Crystal record: Au2P2Se3S (P1)

This crystal was built from AuPS2 (Cm) by replacing 75% of the S by Se in an ordered pattern.

Method
Our DFT code relaxed the cell in r2SCAN+D3(BJ), with our DFT code's soft PAW datasets, plane waves to 500 eV, Gaussian smearing of 0.1 eV. That geometry also served for rev-vdW-DF2 (VASP). A copy was also relaxed with rVV10 (our DFT code) and the hybrid HSE06+D3(BJ) (our DFT code).

Computing times, on virtual CPUs of a shared AMD EPYC server
Method | k-points | One run
r2SCAN+D3(BJ) (our DFT code) | 7×6×6 | 4.6 min on 1 CPU
rVV10 (our DFT code) | 7×6×6 | 2.7 min on 1 CPU
rev-vdW-DF2 (VASP) | 7×6×6 | not given
HSE06+D3(BJ) (our DFT code) | 7×6×6 | 3.4 min on 8 CPUs
One run is the wall time to compute the 8-atom cell from scratch, at fixed geometry with those k-points, plus any analysis of its bands, orbitals and charges, which differs between methods.

The formation energy's elemental references include orthorhombic P and the S8 molecule. HSE06+D3(BJ) (our DFT code): In tests on layered crystals, this functional made a layer's own lattice about 1% too small, and put the layers about 3% too close. HSE06+D3(BJ) tends to make a metal's bands too wide and its moments too large, so a GGA is often nearer to measurement. The density of states is a broadened average over interpolated bands, and can be 20% or more from the value at the Fermi level itself.

Properties
Formation energy (eV/atom): r2SCAN+D3(BJ) gives −0.090, rVV10 gives −0.035, HSE06+D3(BJ) gives −0.010
Volume per atom (Å³): r2SCAN+D3(BJ) gives 23.13, rVV10 gives 24.09, HSE06+D3(BJ) gives 21.75
Density of states within 0.4 eV of E_F (states/eV per atom): r2SCAN+D3(BJ) gives 0.16, rVV10 gives 0.27, rev-vdW-DF2 gives 0.22

It has no band gap in r2SCAN+D3(BJ).

Stability
At 0 K, r2SCAN+D3(BJ) finds no imaginary vibration at the zone centre. Its r2SCAN+D3(BJ) energy of mixing from AuPS2 and AuPSe2 in the Cm structure is +11 meV/atom.

Structure
The crystal is triclinic (P1). Its primitive cell in extended XYZ format, in Å:
8
Lattice="-4.339 3.6548 -0.0543 -4.3394 -3.6552 -0.0413 1.2847 -1.8372 5.8499" pbc="T T T"
P -3.011 1.825 0.659
P -3.002 -1.828 0.629
Se -6.406 -1.809 2.491
Se -2.172 -1.837 2.558
Se -4.546 -3.669 4.755
S -4.554 -0.013 4.933
Au 1.262 -1.847 5.84
Au -4.366 0.004 -0.048